Relaxed structures from a DFT study of interstitial Ta in HfO2 (P42/nmc)

They can include metastable forms and reference structures, such as a clean host or a free molecule. Learned potentials proposed many of the starting structures, and made any amorphous part.

A periodic cell (Hf20O40Ta, charge +3), relaxed in r2SCAN:
61
Lattice="3.5764 7.1528 -5.2019 3.5764 7.1528 5.2019 7.1528 -3.5764 -5.2019" pbc="T T T"
O 9.79 2.718 -7.998
O 8.008 4.495 -7.555
Hf 9.844 4.471 -6.576
Hf 6.255 4.518 -6.454
O 6.243 2.656 -5.479
O 9.856 2.745 -5.474
O 6.252 6.564 -5.514
O 13.434 9.747 -5.463
O 9.874 6.194 -5.414
O 8.132 0.932 -5.006
O 4.616 4.469 -5.025
O 7.987 4.46 -5.029
O 11.481 8.111 -4.928
O 8.242 8.045 -4.735
Hf 8.036 2.695 -3.955
Hf 7.88 -0.72 -3.894
Hf 4.549 2.74 -3.912
Hf 4.31 6.113 -3.92
Hf 8.2 6.108 -3.893
Hf 11.578 6.371 -3.889
Ta 6.249 8.05 -3.905
Hf 11.597 9.846 -3.864
Hf 8.167 10.004 -3.939
O 6.259 6.06 -3.083
O 6.236 10.029 -3.054
O 9.775 2.562 -2.895
O 2.671 2.66 -2.926
O 6.298 2.827 -2.895
O 6.233 -1.01 -2.787
O 9.839 6.391 -2.784
O 9.83 9.803 -2.808
O 4.589 0.945 -2.361
O 7.932 0.888 -2.353
O 4.399 4.452 -2.4
O 8.145 4.497 -2.357
O 8.098 11.672 -2.404
O 4.744 8.017 -2.294
O 11.62 8.047 -2.34
O 7.747 8.057 -2.299
Hf 2.674 0.911 -1.753
Hf 6.264 4.479 -1.452
Hf 9.748 8.075 -1.379
Hf 6.233 11.65 -1.449
Hf 2.652 4.479 -1.261
Hf 6.252 0.909 -1.167
Hf 9.824 4.483 -1.161
Hf 6.237 8.07 -0.845
O 2.674 2.388 -0.293
O 6.218 2.796 -0.264
O 6.285 6.144 -0.258
O 9.788 6.352 -0.21
O 6.22 9.989 -0.248
O 4.306 4.501 0.174
O 8.164 4.434 0.273
O 7.985 8.066 0.323
O 4.537 8.069 0.357
O 0.677 0.914 0.478
Hf 4.372 6.234 1.288
Hf 8.072 6.184 1.297
O 6.252 6.313 2.268
O 4.335 8.015 2.863

A periodic cell (Hf20O40Ta, charge +1), relaxed in r2SCAN:
61
Lattice="3.5764 7.1528 -5.2019 3.5764 7.1528 5.2019 7.1528 -3.5764 -5.2019" pbc="T T T"
O 9.767 2.709 -8.055
O 8.005 4.491 -7.542
Hf 9.84 4.431 -6.592
Hf 6.273 4.471 -6.436
O 6.214 2.635 -5.497
O 9.869 2.693 -5.493
O 13.395 9.748 -5.481
O 9.833 6.166 -5.441
O 6.253 6.313 -5.434
O 8.085 0.931 -4.97
O 4.495 4.41 -5.012
O 8 4.395 -4.98
O 8.162 8.021 -4.946
O 11.503 8.032 -4.921
Hf 7.909 -0.78 -3.9
Hf 4.491 2.651 -3.918
Hf 8.046 2.664 -3.894
Hf 4.329 6.108 -3.923
Hf 8.171 6.104 -3.902
Hf 11.639 6.266 -3.896
Ta 6.251 8.025 -3.914
Hf 11.614 9.821 -3.937
Hf 8.172 9.943 -3.929
O 2.682 2.602 -2.87
O 9.831 2.561 -2.898
O 6.26 2.784 -2.906
O 6.248 6.101 -2.899
O 9.882 9.76 -2.856
O 6.254 9.933 -2.875
O 6.21 -0.95 -2.815
O 9.871 6.275 -2.818
O 4.537 0.917 -2.382
O 4.39 4.45 -2.381
O 4.536 8.016 -2.396
O 7.965 8.027 -2.402
O 8.118 11.605 -2.387
O 7.975 0.884 -2.343
O 8.114 4.45 -2.348
O 11.649 7.979 -2.328
Hf 2.689 0.878 -1.496
Hf 6.236 4.474 -1.407
Hf 9.807 8.046 -1.39
Hf 6.28 11.587 -1.405
Hf 6.238 0.849 -1.214
Hf 2.656 4.431 -1.233
Hf 9.851 4.474 -1.22
Hf 6.249 8.042 -1.127
O 6.252 2.73 -0.283
O 6.292 6.187 -0.254
O 2.671 2.591 -0.217
O 9.822 6.312 -0.238
O 6.209 9.886 -0.24
O 4.433 4.497 0.195
O 7.983 8.034 0.247
O 0.754 0.877 0.269
O 8.136 4.451 0.269
O 4.524 8.032 0.255
Hf 8.027 6.221 1.29
Hf 4.445 6.259 1.278
O 6.255 6.309 2.322
O 4.409 7.997 2.831

A periodic cell (Hf20O40Ta, charge +5), relaxed in r2SCAN:
61
Lattice="3.5764 7.1528 -5.2019 3.5764 7.1528 5.2019 7.1528 -3.5764 -5.2019" pbc="T T T"
O 9.783 2.675 -7.968
O 8 4.437 -7.571
Hf 9.883 4.436 -6.554
Hf 6.251 4.528 -6.463
O 6.131 6.47 -5.578
O 6.24 2.658 -5.454
O 9.806 2.691 -5.441
O 9.83 6.242 -5.401
O 13.499 9.77 -5.428
O 8.036 0.921 -5.055
O 4.491 4.347 -5.049
O 7.992 4.467 -5.033
O 11.554 8.135 -5.002
O 7.993 8.01 -4.711
O 4.381 8.019 -4.646
Hf 8.046 2.695 -4.021
Hf 11.655 6.376 -3.96
Hf 7.774 -0.688 -3.926
Hf 4.616 2.621 -3.88
Hf 4.222 5.935 -3.915
Hf 8.334 6.053 -3.86
Ta 6.199 7.973 -3.919
Hf 8.218 10.061 -3.936
Hf 11.595 9.81 -3.805
O 6.236 6.157 -3.179
O 6.247 9.772 -3.134
O 2.701 2.628 -2.968
O 6.189 -1.019 -2.786
O 9.722 2.594 -2.828
O 6.365 2.711 -2.829
O 9.937 6.3 -2.768
O 9.817 9.741 -2.797
O 8.011 0.739 -2.397
O 4.587 0.936 -2.35
O 4.448 4.426 -2.407
O 8.09 4.56 -2.377
O 11.634 8.023 -2.387
O 8.042 11.591 -2.423
O 7.812 7.9 -2.278
O 4.695 7.952 -2.252
Hf 2.682 0.879 -1.746
Hf 6.269 4.403 -1.365
Hf 9.778 8.041 -1.353
Hf 6.244 11.648 -1.355
Hf 6.312 0.88 -1.274
Hf 2.645 4.401 -1.269
Hf 9.803 4.433 -1.245
Hf 6.25 8.013 -0.889
O 2.587 2.434 -0.36
O 6.296 6.112 -0.273
O 6.136 9.912 -0.308
O 6.11 2.691 -0.242
O 9.814 6.244 -0.206
O 8.077 4.342 0.209
O 4.338 4.508 0.167
O 4.471 8.041 0.33
O 8.018 8.001 0.32
Hf 8.02 6.09 1.264
Hf 4.329 6.258 1.321
O 6.237 6.255 2.25
O 4.356 7.923 2.868

A periodic cell (Hf20O40Ta, charge +2, atomic moments summing to 0.8 μB), relaxed in r2SCAN:
61
Lattice="3.5764 7.1528 -5.2019 3.5764 7.1528 5.2019 7.1528 -3.5764 -5.2019" pbc="T T T"
O 9.78 2.741 -8.032
O 7.996 4.503 -7.544
Hf 9.841 4.466 -6.592
Hf 6.262 4.507 -6.426
O 6.229 2.652 -5.481
O 9.857 2.741 -5.477
O 6.246 6.414 -5.473
O 13.415 9.764 -5.468
O 9.849 6.192 -5.428
O 8.116 0.946 -4.969
O 4.545 4.443 -5.009
O 7.976 4.445 -4.986
O 8.181 8.05 -4.86
O 11.488 8.087 -4.921
Hf 7.891 -0.739 -3.888
Hf 4.511 2.699 -3.905
Hf 8.036 2.699 -3.919
Hf 4.313 6.122 -3.924
Hf 8.184 6.125 -3.89
Hf 11.612 6.328 -3.901
Ta 6.247 8.057 -3.906
Hf 11.607 9.85 -3.893
Hf 8.17 9.994 -3.933
O 6.243 6.116 -2.967
O 2.67 2.623 -2.899
O 9.799 2.577 -2.888
O 6.274 2.813 -2.891
O 6.25 9.983 -2.943
O 6.207 -0.957 -2.807
O 9.863 6.339 -2.804
O 9.854 9.788 -2.837
O 4.551 0.953 -2.361
O 4.384 4.461 -2.387
O 8.11 11.658 -2.391
O 7.954 0.893 -2.341
O 8.121 4.492 -2.347
O 4.596 8.047 -2.342
O 7.894 8.049 -2.349
O 11.642 8.032 -2.33
Hf 2.677 0.908 -1.604
Hf 6.238 4.491 -1.428
Hf 9.787 8.075 -1.391
Hf 6.258 11.636 -1.423
Hf 6.243 0.896 -1.187
Hf 2.651 4.466 -1.225
Hf 9.831 4.497 -1.188
Hf 6.244 8.07 -1.004
O 2.677 2.553 -0.26
O 6.232 2.78 -0.269
O 6.297 6.186 -0.261
O 9.807 6.352 -0.223
O 6.208 9.946 -0.247
O 4.382 4.526 0.193
O 0.734 0.912 0.35
O 8.156 4.458 0.275
O 4.549 8.064 0.302
O 7.961 8.065 0.289
Hf 8.037 6.222 1.289
Hf 4.407 6.274 1.295
O 6.252 6.345 2.296
O 4.374 8.011 2.851

A periodic cell (Hf20O40Ta, charge +4, atomic moments summing to 0.8 μB), relaxed in r2SCAN:
61
Lattice="3.5764 7.1528 -5.2019 3.5764 7.1528 5.2019 7.1528 -3.5764 -5.2019" pbc="T T T"
O 9.785 2.704 -7.985
O 8.013 4.487 -7.563
Hf 9.847 4.472 -6.57
Hf 6.258 4.51 -6.463
O 6.243 2.659 -5.468
O 9.847 2.742 -5.461
O 6.254 6.562 -5.508
O 13.454 9.751 -5.454
O 9.846 6.215 -5.412
O 8.109 0.939 -5.018
O 4.598 4.45 -5.034
O 7.997 4.453 -5.039
O 11.494 8.122 -4.947
O 8.19 8.057 -4.696
Hf 8.037 2.697 -3.958
Hf 7.828 -0.687 -3.896
Hf 4.564 2.712 -3.91
Hf 4.273 6.059 -3.921
Hf 8.253 6.075 -3.896
Hf 11.603 6.386 -3.896
Ta 6.249 8.05 -3.902
Hf 11.6 9.849 -3.858
Hf 8.206 10.065 -3.938
O 6.265 6.112 -3.116
O 6.232 9.975 -3.089
O 9.764 2.575 -2.871
O 2.683 2.674 -2.924
O 6.308 2.815 -2.875
O 6.215 -1.001 -2.785
O 9.86 6.379 -2.78
O 9.839 9.82 -2.797
O 4.581 0.95 -2.36
O 7.937 0.862 -2.359
O 4.413 4.472 -2.407
O 8.138 4.522 -2.365
O 8.08 11.649 -2.409
O 4.742 8.013 -2.296
O 7.752 8.057 -2.297
O 11.618 8.053 -2.349
Hf 2.675 0.909 -1.742
Hf 6.263 4.487 -1.443
Hf 9.755 8.076 -1.375
Hf 6.233 11.64 -1.437
Hf 2.649 4.482 -1.265
Hf 6.246 0.915 -1.176
Hf 9.828 4.478 -1.174
Hf 6.24 8.067 -0.858
O 2.677 2.393 -0.288
O 6.195 2.794 -0.257
O 6.289 6.153 -0.255
O 9.812 6.333 -0.209
O 6.218 9.977 -0.244
O 4.324 4.525 0.164
O 8.155 4.424 0.253
O 8.002 8.049 0.324
O 4.511 8.081 0.346
O 0.733 0.905 0.508
Hf 8.047 6.166 1.296
Hf 4.356 6.261 1.295
O 6.239 6.297 2.271
O 4.344 8.012 2.857

A periodic cell (Hf48O96Ta, charge +3), relaxed in r2SCAN:
145
Lattice="0 -7.1528 10.4038 7.1528 -10.7293 0 7.1528 10.7293 0" pbc="T T T"
O 8.139 -6.212 0.219
O 4.404 -2.732 0.202
O 4.379 4.522 0.218
O 8.131 7.999 0.205
O 4.459 -6.283 0.271
O 8.057 -2.657 0.31
O 11.618 -2.658 0.31
O 7.991 0.898 0.292
O 11.683 0.892 0.293
O 8.067 4.449 0.27
O 7.855 -9.837 0.489
O 4.672 0.896 0.493
Hf 7.906 -7.885 1.299
Hf 4.481 -4.513 1.284
Hf 8.043 -4.429 1.295
Hf 11.628 -4.428 1.3
Hf 0.745 -1.061 1.296
Hf 4.622 -1.06 1.295
Hf 8.071 -0.883 1.326
Hf 11.596 -0.885 1.329
Ta 2.686 0.888 1.303
Hf 8.068 2.679 1.32
Hf 11.604 2.677 1.32
Hf 4.616 2.849 1.296
Hf 8.041 6.219 1.285
O 9.839 -7.866 2.134
O 2.684 -1.096 2.111
O 6.261 -4.485 2.312
O 9.835 -4.502 2.327
O 2.686 -4.43 2.284
O 9.836 2.674 2.324
O 6.26 6.249 2.31
O 6.228 -8.119 2.388
O 9.834 -0.898 2.36
O 6.295 -0.825 2.391
O 13.375 -0.83 2.392
O 6.291 2.625 2.39
O 8.339 -9.848 2.928
O 4.467 -6.264 2.862
O 8.008 -6.275 2.88
O 0.849 -2.678 2.856
O 4.52 -2.675 2.855
O 8.048 -2.688 2.89
O 11.621 -2.688 2.891
O 4.186 0.883 2.93
O 8.056 0.899 2.892
O 11.61 0.89 2.892
O 4.513 4.463 2.881
O 8.055 4.473 2.863
Hf 2.683 -2.733 3.836
Hf 6.251 -9.841 3.896
Hf 2.685 -6.281 3.905
Hf 6.235 -6.25 3.934
Hf 9.837 -6.192 3.852
Hf 6.268 -2.669 3.943
Hf 9.833 -2.656 3.903
Hf 13.404 -2.669 3.94
Hf 6.26 0.891 3.897
Hf 9.83 0.893 3.903
Hf 6.287 4.481 3.934
Hf 2.684 0.907 4.356
O 6.335 -11.604 4.941
O 6.297 -8.059 4.948
O 2.689 -4.474 4.859
O 6.239 -4.465 4.928
O 13.44 -4.464 4.93
O 9.836 -4.448 4.922
O 6.195 -0.87 4.941
O 6.23 2.675 4.949
O 9.843 2.658 4.902
O 9.84 -7.92 4.983
O 2.693 -0.993 4.976
O 9.84 -0.884 4.957
O 4.549 -9.85 5.437
O 7.984 0.884 5.44
O 4.486 -6.275 5.463
O 8.004 -6.215 5.496
O 11.671 -6.214 5.495
O 0.869 -2.698 5.461
O 4.513 -2.698 5.464
O 8.025 -2.656 5.478
O 11.653 -2.658 5.479
O 8.041 4.455 5.462
O 8.114 -9.822 5.586
O 4.417 0.908 5.582
Hf 8.036 -11.682 6.542
Hf 4.539 -8.083 6.468
Hf 8.043 -7.969 6.546
Hf 11.626 -7.968 6.546
Hf 0.825 -4.462 6.466
Hf 4.545 -4.465 6.467
Hf 8.065 -4.437 6.501
Hf 11.611 -4.438 6.503
Hf 4.478 -0.953 6.542
Hf 8.063 -0.876 6.508
Hf 11.608 -0.878 6.509
Hf 7.978 2.651 6.471
O 2.683 -7.991 7.433
O 2.684 -4.513 7.422
O 6.241 -11.634 7.537
O 9.838 -4.499 7.538
O 6.307 -4.405 7.531
O 13.369 -4.41 7.531
O 6.278 -0.903 7.535
O 9.837 -0.778 7.533
O 9.834 -11.719 7.563
O 6.284 -8.08 7.551
O 9.835 -8.042 7.569
O 6.233 2.642 7.551
O 4.47 -9.784 8.046
O 0.781 -6.246 8.035
O 4.586 -6.236 8.038
O 8.051 0.943 8.049
O 8.041 -13.435 8.062
O 8.065 -9.887 8.126
O 8.037 -6.277 8.108
O 11.637 -6.281 8.108
O 4.476 -2.705 8.063
O 8.094 -2.641 8.069
O 11.582 -2.643 8.068
O 4.452 0.84 8.126
Hf 2.684 -6.248 8.653
Hf 6.23 -13.396 9.056
Hf 2.684 -9.869 9.089
Hf 6.267 -9.855 9.068
Hf 9.834 -9.801 9.134
Hf 9.837 -6.266 9.098
Hf 6.29 -2.663 9.053
Hf 9.837 -2.716 9.136
Hf 2.683 -2.617 9.101
Hf 6.249 0.873 9.067
Hf 6.293 -6.261 9.183
Hf 13.38 -6.263 9.185
O 6.276 -15.147 10.14
O 6.265 -11.629 10.126
O 9.834 -11.584 10.123
O 6.25 -8.097 10.149
O 13.43 -8.1 10.149
O 2.689 -7.752 10.081
O 2.686 -4.766 10.094
O 9.84 -4.508 10.149
O 6.245 -4.414 10.14
O 6.263 -0.899 10.126
O 9.844 -0.922 10.086
O 9.835 -8.011 10.177

A periodic cell (Hf48O96Ta, charge +1), relaxed in r2SCAN:
145
Lattice="0 -7.1528 10.4038 7.1528 -10.7293 0 7.1528 10.7293 0" pbc="T T T"
O 8.072 -6.208 0.239
O 4.441 -2.736 0.234
O 4.439 4.52 0.24
O 8.071 7.993 0.235
O 4.451 -6.27 0.283
O 8.063 -2.675 0.29
O 11.602 -2.675 0.29
O 0.766 0.893 0.294
O 4.588 0.894 0.288
O 8.02 0.892 0.286
O 11.647 0.892 0.287
O 8.062 4.459 0.284
Hf 7.912 -7.914 1.306
Hf 4.47 -4.505 1.302
Hf 8.045 -4.439 1.305
Hf 11.622 -4.44 1.304
Hf 0.758 -1.03 1.304
Hf 4.601 -1.029 1.302
Hf 8.078 -0.889 1.297
Hf 11.588 -0.89 1.298
Ta 2.679 0.89 1.298
Hf 8.075 2.675 1.297
Hf 11.591 2.675 1.297
Hf 4.6 2.814 1.307
Hf 8.044 6.225 1.302
O 9.833 -7.938 2.318
O 6.257 -4.476 2.307
O 9.833 -4.53 2.315
O 2.68 -4.414 2.307
O 2.68 -1.02 2.306
O 9.833 -0.911 2.335
O 9.833 2.692 2.326
O 6.257 6.253 2.306
O 6.192 -8.064 2.366
O 6.322 -0.88 2.362
O 13.344 -0.88 2.364
O 6.321 2.663 2.366
O 8.109 -9.838 2.84
O 4.404 0.887 2.836
O 8 -6.279 2.88
O 4.45 -6.224 2.878
O 0.845 -2.67 2.87
O 4.515 -2.669 2.869
O 8.061 -2.723 2.889
O 11.606 -2.724 2.89
O 8.066 0.892 2.892
O 11.601 0.892 2.892
O 4.514 4.452 2.881
O 8.063 4.504 2.88
Hf 6.255 -9.837 3.876
Hf 6.224 -6.26 3.925
Hf 9.833 -6.265 3.865
Hf 2.68 -6.249 3.92
Hf 2.68 -2.672 3.859
Hf 6.279 -2.677 3.927
Hf 9.833 -2.696 3.917
Hf 13.387 -2.677 3.928
Hf 6.258 0.892 3.876
Hf 9.834 0.894 3.92
Hf 6.29 4.47 3.926
Hf 2.681 0.907 4.089
O 6.275 -11.609 4.922
O 6.26 -8.06 4.933
O 2.681 -4.456 4.905
O 6.245 -4.47 4.927
O 9.833 -4.481 4.914
O 13.423 -4.47 4.928
O 6.241 -0.879 4.921
O 9.835 -0.904 4.931
O 6.255 2.669 4.932
O 9.835 2.683 4.923
O 9.834 -7.996 4.973
O 2.681 -0.93 4.963
O 4.476 -9.841 5.478
O 8.074 -9.828 5.49
O 4.474 -6.26 5.47
O 8.023 -6.249 5.489
O 11.645 -6.249 5.489
O 0.879 -2.683 5.473
O 4.485 -2.683 5.472
O 8.034 -2.682 5.487
O 11.634 -2.682 5.487
O 4.442 0.901 5.488
O 8.042 0.889 5.478
O 8.042 4.468 5.472
Hf 8.053 -11.638 6.508
Hf 4.491 -8.057 6.494
Hf 8.046 -8.024 6.519
Hf 11.624 -8.024 6.519
Hf 0.874 -4.461 6.49
Hf 4.49 -4.461 6.49
Hf 8.047 -4.473 6.508
Hf 11.622 -4.473 6.508
Hf 4.463 -0.909 6.507
Hf 8.056 -0.89 6.503
Hf 11.614 -0.89 6.504
Hf 8.026 2.672 6.495
O 6.254 -11.627 7.519
O 9.834 -11.634 7.537
O 6.264 -8.062 7.535
O 2.682 -8.018 7.515
O 9.835 -8.042 7.544
O 2.682 -4.495 7.511
O 6.269 -4.45 7.529
O 9.835 -4.488 7.52
O 13.401 -4.452 7.529
O 6.262 -0.897 7.518
O 9.835 -0.875 7.522
O 6.253 2.668 7.534
O 0.851 -6.255 8.043
O 4.514 -6.255 8.039
O 8.055 -13.422 8.073
O 4.459 -9.818 8.073
O 8.05 -9.849 8.087
O 8.034 -6.269 8.101
O 11.635 -6.269 8.1
O 4.46 -2.692 8.073
O 8.058 -2.673 8.084
O 11.611 -2.674 8.084
O 4.466 0.881 8.086
O 8.057 0.912 8.073
Hf 2.684 -6.258 8.914
Hf 6.256 -13.394 9.073
Hf 6.255 -9.855 9.073
Hf 2.681 -9.833 9.132
Hf 9.835 -9.834 9.104
Hf 6.242 -6.261 9.141
Hf 9.835 -6.267 9.088
Hf 13.427 -6.261 9.142
Hf 2.682 -2.681 9.135
Hf 6.26 -2.666 9.073
Hf 9.834 -2.688 9.109
Hf 6.262 0.874 9.074
O 6.257 -15.159 10.138
O 6.257 -11.625 10.111
O 9.833 -11.609 10.114
O 6.256 -8.09 10.139
O 13.41 -8.091 10.139
O 9.833 -8.034 10.14
O 9.834 -4.49 10.127
O 6.255 -4.431 10.138
O 6.255 -0.896 10.11
O 9.832 -0.91 10.105
O 2.678 -7.976 10.162
O 2.678 -4.542 10.167

A periodic cell (Hf48O96Ta, charge +5), relaxed in r2SCAN:
145
Lattice="0 -7.1528 10.4038 7.1528 -10.7293 0 7.1528 10.7293 0" pbc="T T T"
O 7.888 -5.931 0.154
O 7.989 4.326 0.249
O 7.955 7.737 0.157
O 4.459 -6.333 0.264
O 11.689 -2.667 0.297
O 4.139 -2.629 0.319
O 7.89 -2.587 0.311
O 7.959 0.863 0.257
O 11.736 0.866 0.271
O 4.151 4.406 0.326
O 4.108 0.903 0.42
O 7.72 -9.828 0.709
Hf 7.814 -7.599 1.169
Hf 4.478 -4.517 1.219
Hf 0.669 -1.334 1.179
Hf 11.642 -4.468 1.251
Hf 11.66 -0.904 1.317
Ta 2.364 0.89 1.344
Hf 11.66 2.643 1.309
Hf 8.086 6.037 1.344
Hf 8.111 -4.282 1.408
Hf 4.66 -1.027 1.375
Hf 8.164 -0.855 1.376
Hf 8.168 2.589 1.355
Hf 4.669 2.801 1.387
O 9.751 -8.04 2.042
O 2.602 -0.905 2.084
O 2.708 -4.452 2.325
O 6.253 -4.329 2.276
O 6.264 6.061 2.29
O 6.265 -8.022 2.375
O 9.896 -4.488 2.396
O 9.929 -0.908 2.379
O 13.419 -0.914 2.379
O 6.365 -0.819 2.377
O 6.381 2.592 2.376
O 9.92 2.66 2.359
O 8.062 -6.208 2.809
O 0.883 -2.732 2.799
O 4.529 -6.215 2.857
O 11.697 -2.733 2.879
O 8.131 -2.648 2.904
O 4.482 -2.503 2.919
O 4.322 0.908 2.9
O 8.162 0.881 2.88
O 11.716 0.894 2.879
O 4.486 4.278 2.924
O 8.134 4.426 2.877
O 8.327 -9.833 3.094
Hf 6.373 -9.823 3.876
Hf 2.771 -6.277 3.914
Hf 6.278 -6.274 3.94
Hf 2.679 -2.781 3.894
Hf 9.929 -2.605 3.917
Hf 6.343 0.917 3.924
Hf 9.955 0.93 3.929
Hf 6.316 4.514 3.929
Hf 9.856 -6.125 3.952
Hf 6.29 -2.669 3.957
Hf 13.439 -2.614 3.962
Hf 2.799 0.882 4.359
O 6.475 -11.568 4.928
O 6.458 -8.073 4.939
O 2.849 -4.495 4.901
O 6.363 -4.48 4.91
O 13.469 -4.434 4.92
O 6.269 -0.847 4.941
O 9.953 2.685 4.935
O 9.929 -7.932 4.952
O 9.885 -4.369 4.974
O 2.808 -1.026 4.978
O 9.884 -0.844 4.974
O 6.224 2.706 4.954
O 0.971 -2.728 5.428
O 8.023 0.946 5.429
O 4.596 -9.829 5.452
O 4.619 -6.299 5.461
O 8.155 -6.204 5.453
O 11.667 -6.15 5.483
O 4.656 -2.725 5.513
O 8.057 -2.62 5.48
O 11.721 -2.585 5.455
O 8.065 4.476 5.463
O 4.489 0.902 5.599
O 8.287 -9.841 5.663
Hf 8.072 -11.696 6.542
Hf 4.515 -8.071 6.51
Hf 8.103 -7.976 6.512
Hf 11.665 -7.928 6.494
Hf 0.828 -4.469 6.518
Hf 4.542 -4.492 6.481
Hf 8.107 -4.397 6.476
Hf 11.631 -4.372 6.497
Hf 8.065 -0.825 6.478
Hf 11.598 -0.831 6.547
Hf 7.979 2.69 6.523
Hf 4.508 -0.958 6.554
O 2.703 -4.564 7.44
O 6.267 -11.635 7.51
O 6.329 -8.064 7.543
O 2.688 -7.96 7.47
O 6.345 -4.495 7.539
O 13.367 -4.384 7.532
O 6.317 -0.95 7.548
O 9.825 -0.746 7.544
O 9.86 -11.747 7.582
O 9.897 -8.066 7.568
O 9.875 -4.508 7.562
O 6.225 2.653 7.559
O 8.044 -13.446 8.037
O 0.789 -6.242 8.047
O 11.557 -2.62 8.034
O 8.031 0.947 8.035
O 4.459 -9.767 8.074
O 4.57 -6.272 8.051
O 8.11 -6.314 8.059
O 11.664 -6.28 8.089
O 4.474 -2.767 8.106
O 8.112 -2.711 8.064
O 4.462 0.751 8.112
O 8.079 -9.9 8.159
Hf 2.692 -6.246 8.753
Hf 6.215 -13.309 9.023
Hf 6.359 -6.271 9.045
Hf 6.315 -2.769 9.034
Hf 2.662 -9.924 9.093
Hf 6.287 -9.776 9.069
Hf 9.869 -9.808 9.1
Hf 9.885 -6.308 9.073
Hf 9.852 -2.796 9.135
Hf 2.681 -2.607 9.106
Hf 6.234 0.751 9.058
Hf 13.386 -6.287 9.159
O 5.925 -11.518 10.027
O 2.19 -4.648 10.023
O 6.309 -15.129 10.112
O 13.484 -8.142 10.123
O 5.993 -7.996 10.136
O 2.201 -7.827 10.06
O 6.032 -4.531 10.143
O 6.054 -1.054 10.091
O 9.831 -1.005 10.109
O 9.827 -11.536 10.179
O 9.851 -8.043 10.194
O 9.846 -4.57 10.182

A periodic cell (Hf48O96Ta, charge +2, atomic moments summing to 0.8 μB), relaxed in r2SCAN:
145
Lattice="0 -7.1528 10.4038 7.1528 -10.7293 0 7.1528 10.7293 0" pbc="T T T"
O 4.452 -6.28 0.245
O 8.097 -6.206 0.21
O 4.418 -2.739 0.203
O 7.998 0.891 0.25
O 11.67 0.89 0.249
O 8.065 4.448 0.245
O 4.418 4.522 0.209
O 8.097 7.99 0.201
O 8.056 -2.667 0.265
O 11.61 -2.668 0.265
O 0.749 0.891 0.339
O 4.609 0.894 0.335
Hf 7.904 -7.898 1.274
Hf 4.474 -4.519 1.267
Hf 8.041 -4.43 1.273
Hf 11.627 -4.431 1.272
Hf 0.749 -1.049 1.271
Hf 4.611 -1.047 1.272
Hf 8.078 -0.886 1.275
Hf 11.589 -0.888 1.274
Ta 2.68 0.889 1.268
Hf 8.077 2.671 1.272
Hf 11.593 2.671 1.27
Hf 4.612 2.831 1.273
Hf 8.041 6.211 1.265
O 9.836 -7.92 2.212
O 2.679 -1.036 2.201
O 6.2 -8.082 2.338
O 6.257 -4.482 2.28
O 9.835 -4.53 2.289
O 2.681 -4.41 2.269
O 6.315 -0.861 2.337
O 9.834 -0.915 2.312
O 13.352 -0.862 2.336
O 6.315 2.646 2.336
O 9.835 2.688 2.292
O 6.259 6.247 2.279
O 4.455 -6.235 2.842
O 0.845 -2.668 2.838
O 4.515 -2.668 2.838
O 8.061 4.493 2.842
O 8.174 -9.838 2.859
O 8.004 -6.282 2.853
O 8.055 -2.716 2.857
O 11.613 -2.717 2.857
O 4.342 0.888 2.857
O 8.066 0.891 2.855
O 11.603 0.891 2.855
O 4.515 4.449 2.852
Hf 6.26 -9.841 3.841
Hf 9.836 -6.222 3.827
Hf 2.678 -2.712 3.821
Hf 6.255 0.889 3.841
Hf 2.682 -6.271 3.882
Hf 6.229 -6.256 3.902
Hf 6.272 -2.675 3.906
Hf 9.834 -2.675 3.877
Hf 13.393 -2.675 3.907
Hf 9.834 0.89 3.885
Hf 6.289 4.474 3.903
Hf 2.682 0.905 4.17
O 6.305 -11.603 4.896
O 6.283 -8.067 4.906
O 9.839 -7.963 4.932
O 2.685 -4.471 4.856
O 6.239 -4.469 4.897
O 9.834 -4.462 4.887
O 13.433 -4.468 4.898
O 2.682 -0.959 4.927
O 6.211 -0.873 4.896
O 9.837 -0.901 4.91
O 6.239 2.663 4.904
O 9.833 2.67 4.879
O 4.494 -9.846 5.431
O 4.485 -6.274 5.439
O 0.877 -2.692 5.441
O 4.493 -2.692 5.441
O 8.024 0.882 5.43
O 8.035 4.458 5.44
O 8.115 -9.826 5.505
O 8.014 -6.234 5.457
O 11.658 -6.233 5.457
O 8.023 -2.668 5.451
O 11.648 -2.67 5.451
O 4.406 0.901 5.502
Hf 0.853 -4.467 6.45
Hf 4.512 -4.467 6.447
Hf 8.052 -11.657 6.492
Hf 4.511 -8.073 6.453
Hf 8.042 -8.001 6.496
Hf 11.627 -8.002 6.496
Hf 8.053 -4.456 6.472
Hf 11.619 -4.456 6.474
Hf 4.468 -0.928 6.491
Hf 8.062 -0.885 6.477
Hf 11.609 -0.885 6.476
Hf 8.008 2.656 6.45
O 2.683 -7.981 7.439
O 2.684 -4.529 7.436
O 9.837 -11.659 7.515
O 6.249 -11.631 7.495
O 6.272 -8.072 7.508
O 9.834 -8.038 7.517
O 9.835 -4.496 7.493
O 6.282 -4.432 7.497
O 13.389 -4.433 7.498
O 6.268 -0.9 7.495
O 9.836 -0.842 7.498
O 6.248 2.66 7.506
O 8.055 -13.433 8.041
O 4.458 -9.798 8.034
O 0.822 -6.247 8.018
O 4.546 -6.249 8.016
O 4.462 -2.705 8.042
O 8.07 -2.664 8.045
O 11.6 -2.666 8.046
O 8.059 0.931 8.033
O 8.054 -9.862 8.075
O 8.035 -6.272 8.065
O 11.635 -6.274 8.064
O 4.464 0.87 8.072
Hf 2.684 -6.255 8.774
Hf 6.247 -13.396 9.032
Hf 6.26 -9.857 9.04
Hf 9.835 -6.271 9.047
Hf 6.27 -2.667 9.032
Hf 6.258 0.871 9.038
Hf 2.682 -9.842 9.101
Hf 9.836 -9.83 9.082
Hf 6.273 -6.263 9.126
Hf 13.399 -6.264 9.125
Hf 2.681 -2.67 9.105
Hf 9.835 -2.699 9.086
O 6.269 -15.156 10.105
O 6.255 -11.628 10.088
O 9.834 -11.602 10.088
O 6.245 -8.094 10.11
O 13.422 -8.096 10.107
O 9.834 -8.026 10.12
O 2.681 -7.914 10.084
O 2.678 -4.603 10.089
O 9.835 -4.504 10.1
O 6.248 -4.427 10.104
O 6.26 -0.899 10.087
O 9.834 -0.918 10.07
